Relaxed structures: Ta5Fe

In Ta5Fe, every Fe atom was replaced by Co, Ni or Os. Each began in the structure of Ta5Fe, and the atoms and the lattice relaxed within its symmetry.

Ta5Co (P4/mmm), relaxed in PBEsol (VASP):
{"group": "P4/mmm", "cell": {"a": 3.199, "c": 9.6}, "sites": [["Co", "1d", 0.5, 0.5, 0.5], ["Ta", "1a", 0, 0, 0], ["Ta", "2g", 0, 0, 0.3485], ["Ta", "2h", 0.5, 0.5, 0.1741]]}

Ta5Co (P4/mmm), relaxed in r2SCAN-L (VASP):
{"group": "P4/mmm", "cell": {"a": 3.218, "c": 9.774}, "sites": [["Co", "1d", 0.5, 0.5, 0.5], ["Ta", "1a", 0, 0, 0], ["Ta", "2g", 0, 0, 0.349], ["Ta", "2h", 0.5, 0.5, 0.1745]]}

Ta5Ni (P4/mmm), relaxed in PBEsol (VASP):
{"group": "P4/mmm", "cell": {"a": 3.244, "c": 9.393}, "sites": [["Ni", "1d", 0.5, 0.5, 0.5], ["Ta", "1a", 0, 0, 0], ["Ta", "2g", 0, 0, 0.3469], ["Ta", "2h", 0.5, 0.5, 0.1753]]}

Ta5Ni (P4/mmm), relaxed in r2SCAN-L (VASP):
{"group": "P4/mmm", "cell": {"a": 3.266, "c": 9.546}, "sites": [["Ni", "1d", 0.5, 0.5, 0.5], ["Ta", "1a", 0, 0, 0], ["Ta", "2g", 0, 0, 0.347], ["Ta", "2h", 0.5, 0.5, 0.1751]]}

Ta5Os (P4/mmm), relaxed in PBEsol (VASP):
{"group": "P4/mmm", "cell": {"a": 3.208, "c": 9.871}, "sites": [["Os", "1d", 0.5, 0.5, 0.5], ["Ta", "1a", 0, 0, 0], ["Ta", "2g", 0, 0, 0.3404], ["Ta", "2h", 0.5, 0.5, 0.1691]]}

Ta5Os (P4/mmm), relaxed in r2SCAN-L (VASP):
{"group": "P4/mmm", "cell": {"a": 3.234, "c": 10.004}, "sites": [["Os", "1d", 0.5, 0.5, 0.5], ["Ta", "1a", 0, 0, 0], ["Ta", "2g", 0, 0, 0.341], ["Ta", "2h", 0.5, 0.5, 0.1698]]}
